Hexagonal BaRh2In from first principles

The starting structure is a calculated one from the Alexandria database (agm002308508).

Structure relaxed by r2SCAN in our DFT code. Also run on that structure: the hybrid HSE06 (our DFT code). Relaxed separately: PBEsol (our DFT code) and the machine-learned potential PET-OMat-S.

Computing times, on virtual CPUs of a shared AMD EPYC server
Method | k-points | One run
r2SCAN (our DFT code) | 9×9×4 | 63 s on 1 CPU
r2SCAN (VASP) | 9×9×4 | not given
PBEsol (our DFT code) | 9×9×4 | 36 s on 1 CPU
r2SCAN+D3(BJ)-ATM (our DFT code) | 9×9×4 | 30 s on 1 CPU
HSE06 (our DFT code) | 9×9×4 | 56 s on 12 CPUs
HISS (our DFT code) | 9×9×4 | 32 s on 12 CPUs
PET-OMat-S | n/a | under 1 s on 1 CPU
PBEsol+DMFT (w2dynamics) | 8×8×4 | not given
One run is the wall time to compute the 8-atom cell from scratch, at fixed geometry with those k-points, plus any analysis of its bands, orbitals and charges, which differs between methods. DMFT's k-points and times are for primitive cells, which can have fewer atoms, and one run covers its bands and all the iterations of its loop.

HSE06 tends to make a metal's bands too wide and its moments too large, so a GGA is often nearer to measurement. The density of states is a broadened average over interpolated bands, and can be 20% or more from the value at the Fermi level itself.

{"space_group": "P63/mmc (No. 194)", "abc_angstrom": [4.64, 4.64, 11.11], "angles": [90, 90, 120], "sites": [["Rh", "4f", 0.6667, 0.3333, 0.0183], ["In", "2a", 0, 0, 0], ["Ba", "2c", 0.3333, 0.6667, 0.25]]}

Property | Method and value
Formation energy (eV/atom) | r2SCAN gives −0.396, PBEsol gives −0.277, PET-OMat-S gives −0.301
Volume per atom (Å³) | r2SCAN gives 25.90, PBEsol gives 25.12, PET-OMat-S gives 26.79
Bulk modulus (GPa) | PBEsol gives 68, PET-OMat-S gives 58
Density of states at E_F (states/eV per atom) | r2SCAN gives 0.71, HSE06 gives 0.62, PBEsol gives 0.74
Shear modulus (GPa) | PBEsol gives 27, PET-OMat-S gives 21
Debye temperature from elasticity (K) | PBEsol gives 214, PET-OMat-S gives 192
Highest phonon at Γ (cm⁻¹) | PBEsol gives 215, PET-OMat-S gives 199

It has no band gap in r2SCAN, and the states at the Fermi level are mainly Rh d. It has none in HSE06 or HISS either. Dynamical mean-field theory (PBEsol+DMFT in w2dynamics; U = 4.5 eV and J = 0.67 eV on Rh d) describes the paramagnet at 600 K. Such results depend on U and J. The paramagnet is a Fermi liquid. It has a mass enhancement of 1.2 and no large unscreened d moment.

At 0 K, PBEsol finds no imaginary vibration at the zone centre.